Relaxed structures: Mo12Pt2AgAl

In Mo12Pt2AgAl, every Mo atom was replaced by Nb, Ta or W. Each began in the structure of Mo12Pt2AgAl, and the atoms and the lattice relaxed within its symmetry.

Mo12Pt2AgAl (P2/m), relaxed in LAK (VASP):
{"group": "P2/m", "cell": {"a": 7.128, "b": 5.057, "c": 7.159, "beta": 90.23}, "sites": [["Ag", "1g", 0.5, 0, 0.5], ["Al", "1f", 0, 0.5, 0.5], ["Mo", "2m", 0.1208, 0, 0.3775], ["Mo", "2m", 0.3773, 0, 0.1221], ["Mo", "2n", 0.1232, 0.5, 0.1329], ["Mo", "2n", 0.3662, 0.5, 0.3741], ["Mo", "4o", 0.2461, 0.2522, 0.7506], ["Pt", "1a", 0, 0, 0], ["Pt", "1e", 0.5, 0.5, 0]]}

Nb12Pt2AgAl (P2/m), relaxed in LAK (VASP):
{"group": "P2/m", "cell": {"a": 7.473, "b": 5.273, "c": 7.481, "beta": 90.15}, "sites": [["Ag", "1g", 0.5, 0, 0.5], ["Al", "1e", 0.5, 0.5, 0], ["Nb", "2m", 0.1207, 0, 0.3784], ["Nb", "2m", 0.3694, 0, 0.126], ["Nb", "2n", 0.1304, 0.5, 0.1183], ["Nb", "2n", 0.3827, 0.5, 0.3649], ["Nb", "4o", 0.2485, 0.2505, 0.7562], ["Pt", "1a", 0, 0, 0], ["Pt", "1f", 0, 0.5, 0.5]]}

Ta12Pt2AgAl (P2/m), relaxed in LAK (VASP):
{"group": "P2/m", "cell": {"a": 7.419, "b": 5.234, "c": 7.427, "beta": 90.19}, "sites": [["Ag", "1g", 0.5, 0, 0.5], ["Al", "1e", 0.5, 0.5, 0], ["Pt", "1a", 0, 0, 0], ["Pt", "1f", 0, 0.5, 0.5], ["Ta", "2m", 0.1203, 0, 0.3781], ["Ta", "2m", 0.3691, 0, 0.1257], ["Ta", "2n", 0.1304, 0.5, 0.1192], ["Ta", "2n", 0.3824, 0.5, 0.3658], ["Ta", "4o", 0.2488, 0.2504, 0.7561]]}

W12Pt2AgAl (P2/m), relaxed in LAK (VASP):
{"group": "P2/m", "cell": {"a": 7.081, "b": 5.034, "c": 7.149, "beta": 90.18}, "sites": [["Ag", "1g", 0.5, 0, 0.5], ["Al", "1f", 0, 0.5, 0.5], ["Pt", "1a", 0, 0, 0], ["Pt", "1e", 0.5, 0.5, 0], ["W", "2m", 0.1227, 0, 0.3765], ["W", "2m", 0.378, 0, 0.1235], ["W", "2n", 0.1189, 0.5, 0.1325], ["W", "2n", 0.3673, 0.5, 0.3755], ["W", "4o", 0.2463, 0.2515, 0.7481]]}

Ta12Pt2AgAl (P2/m), held on the lattice of Mo12Pt2AgAl, relaxed in PBE (VASP):
{"group": "P2/m", "cell": {"a": 7.077, "b": 5.015, "c": 7.086, "beta": 90.15}, "sites": [["Ag", "1g", 0.5, 0, 0.5], ["Al", "1f", 0, 0.5, 0.5], ["Pt", "1a", 0, 0, 0], ["Pt", "1e", 0.5, 0.5, 0], ["Ta", "2m", 0.1264, 0, 0.3734], ["Ta", "2m", 0.377, 0, 0.1235], ["Ta", "2n", 0.1185, 0.5, 0.1306], ["Ta", "2n", 0.3674, 0.5, 0.3823], ["Ta", "4o", 0.2461, 0.2501, 0.7493]]}

Ta12Pt2AgAl (P2/m), held on the lattice of Mo12Pt2AgAl, relaxed in LAK (VASP):
{"group": "P2/m", "cell": {"a": 7.128, "b": 5.056, "c": 7.158, "beta": 90.27}, "sites": [["Ag", "1g", 0.5, 0, 0.5], ["Al", "1f", 0, 0.5, 0.5], ["Pt", "1a", 0, 0, 0], ["Pt", "1e", 0.5, 0.5, 0], ["Ta", "2m", 0.1259, 0, 0.3716], ["Ta", "2m", 0.3777, 0, 0.1224], ["Ta", "2n", 0.1189, 0.5, 0.1307], ["Ta", "2n", 0.3668, 0.5, 0.3825], ["Ta", "4o", 0.2453, 0.2502, 0.7494]]}
